Computed properties of HfZrRu2N4 (P2/m)

This crystal was derived from HfZrTi2N4 (P2/m; itself made from TiN by substitution) by replacing Ti by Ru.

Method
The geometry is from r2SCAN (VASP, 520 eV cutoff) under symmetry constraints. Single-point runs followed with the hybrid HSE06 (VASP). Values from PBEsol (Quantum ESPRESSO) follow a separate relaxation.

Computing times, on virtual CPUs of a shared Intel Xeon server
Method | k-points | One run
r2SCAN (VASP) | 8×12×7 | not given
r2SCAN (GPAW) | 8×12×7 | 17 min on 8 CPUs
PBEsol (Quantum ESPRESSO) | 8×12×7 | not given
HSE06 (VASP) | 4×7×4 | not given
One run is the wall time to compute the 8-atom cell from scratch, at fixed geometry with those k-points, plus any analysis of its bands, orbitals and charges, which differs between methods.

Structure
The crystal is monoclinic (P2/m). Its primitive cell in JSON:
{"lattice_angstrom": [[4.8705, 0.0, -0.2944], [0.0, 3.2925, 0.0], [-1.9012, 0.0, 5.3769]], "species": ["N", "N", "N", "N", "Ru", "Ru", "Zr", "Hf"], "fractional": [[0.263, 0.0, 0.7569], [0.2608, 0.5, 0.2511], [0.7392, 0.5, 0.7489], [0.737, 0.0, 0.2431], [0.5, 0.5, 0.0], [0.5, 0.0, 0.5], [0.0, 0.5, 0.5], [0.0, 0.0, 0.0]]}

Hf has 6 N at 2.23 Å; Zr has 6 N at 2.24 to 2.25 Å; Ru has 6 N at 2.17 to 2.19 Å.

Stability
At 0 K, the machine-learned potential PET-MAD-S 1.6 finds it unstable, with imaginary vibration at the zone centre (down to 77i cm⁻¹).

Properties
Band gap (eV): r2SCAN gives 0.60, HSE06 gives 1.56, PBEsol gives 0.43
Formation energy (eV/atom): r2SCAN gives −0.957, PBEsol gives −0.908
Volume per atom (Å³): r2SCAN gives 10.55, PBEsol gives 10.29
Harmonic-mean electron mass (m_e): r2SCAN gives 0.213

In r2SCAN the gap is indirect; the valence edge is mainly Ru d and N p; the conduction edge is mainly Ru d.